Relaxed structures: Sc2Ge2Se5

Sheets with different numbers of (0001) layers were taken from layered Sc2Ge2Se5, stacked as in the bulk. Indices refer to the conventional cell of the ordered crystal (P-3m1). Each sheet stands free in vacuum, and its atoms and in-plane lattice relaxed.

A sheet of Sc2Ge2Se5 (P-3m1), 1 layer, relaxed in rVV10:
9
Lattice="3.9709 0 0 -1.9854 3.4389 0 0 0 25.9738" pbc="T T F"
Se 1.985 1.146 6.498
Sc 0 0 7.8
Se 0 2.293 9.594
Ge 1.985 1.146 11.311
Se 0 0 12.987
Ge 0 2.293 14.663
Se 1.985 1.146 16.38
Sc 0 0 18.174
Se 0 2.293 19.476

A sheet of Sc2Ge2Se5 (P-3m1), 2 layers, relaxed in rVV10:
18
Lattice="3.9705 0 0 -1.9853 3.4386 0 0 0 42.0416" pbc="T T F"
Se 1.985 1.146 6.493
Sc 0 0 7.796
Se 0 2.292 9.59
Ge 1.985 1.146 11.306
Se 0 0 12.983
Ge 0 2.292 14.659
Se 1.985 1.146 16.376
Sc 0 0 18.165
Se 0 2.292 19.472
Se 1.985 1.146 22.57
Sc 0 0 23.877
Se 0 2.292 25.665
Ge 1.985 1.146 27.383
Se 0 0 29.058
Ge 0 2.292 30.735
Se 1.985 1.146 32.452
Sc 0 0 34.246
Se 0 2.292 35.549
